Trigonal In2Al2SSe3 from first principles

This crystal was built from In2Ga2SSe3 (P3m1; itself made from InSe by substitution) by replacing Ga by Al.

How was it computed?
PBE+D3(BJ): plane-wave DFT (GPAW), gave the structure
HSE06@PBE: hybrid DFT (GPAW), at the PBE+D3(BJ) geometry
PET-OMat-S+D3(BJ): machine-learned potential, relaxed for itself

Computing times, on virtual CPUs of a shared server
Method | k-points | One run
PBE+D3(BJ) (GPAW) | 8×8×2 | 98 s on 2 CPUs
r2SCAN+D3(BJ) (VASP) | 8×8×2 | not given
HSE06@PBE (GPAW) | 5×5×1 | 85 s on 2 CPUs
PET-OMat-S+D3(BJ) | n/a | under 1 s on 1 CPU
One run is the wall time to compute the 8-atom cell from scratch, at fixed geometry with those k-points, plus any analysis of its bands, orbitals and charges, which differs between methods.

The HSE06@PBE k-mesh misses a band edge, which was reached by a step of 0.12 eV along the PBE+D3(BJ) bands. The formation energy's elemental references include the S8 molecule.

Where are the atoms?
data_In2Al2SSe3
_symmetry_space_group_name_H-M 'P3m1'
_symmetry_Int_Tables_number 156
_cell_length_a 3.817
_cell_length_b 3.817
_cell_length_c 16.31
_cell_angle_alpha 90
_cell_angle_beta 90
_cell_angle_gamma 120
loop_
_atom_site_label
_atom_site_fract_x
_atom_site_fract_y
_atom_site_fract_z
S1 0.3333 0.6667 0.1024
Al1 0.3333 0.6667 0.6668
Al2 0.6667 0.3333 0.1582
Se1 0.3333 0.6667 0.4078
Se2 0.6667 0.3333 0.9162
Se3 0.6667 0.3333 0.5982
In1 0.6667 0.3333 0.321
In2 0.3333 0.6667 0.8295

What is known of its stability?
At 0 K, PET-OMat-S+D3(BJ) finds no imaginary vibration in a supercell of 32 atoms.

What does the calculation predict?
Band gap (eV): PBE+D3(BJ) gives 1.02, HSE06@PBE gives 1.70
Formation energy (eV/atom): PBE+D3(BJ) gives −0.595, PET-OMat-S+D3(BJ) gives −0.592
Volume per atom (Å³): PBE+D3(BJ) gives 25.73, PET-OMat-S+D3(BJ) gives 25.75
Bulk modulus (GPa): PET-OMat-S+D3(BJ) gives 33

In PBE+D3(BJ) the gap is indirect; the valence edge is mainly Se p and S p.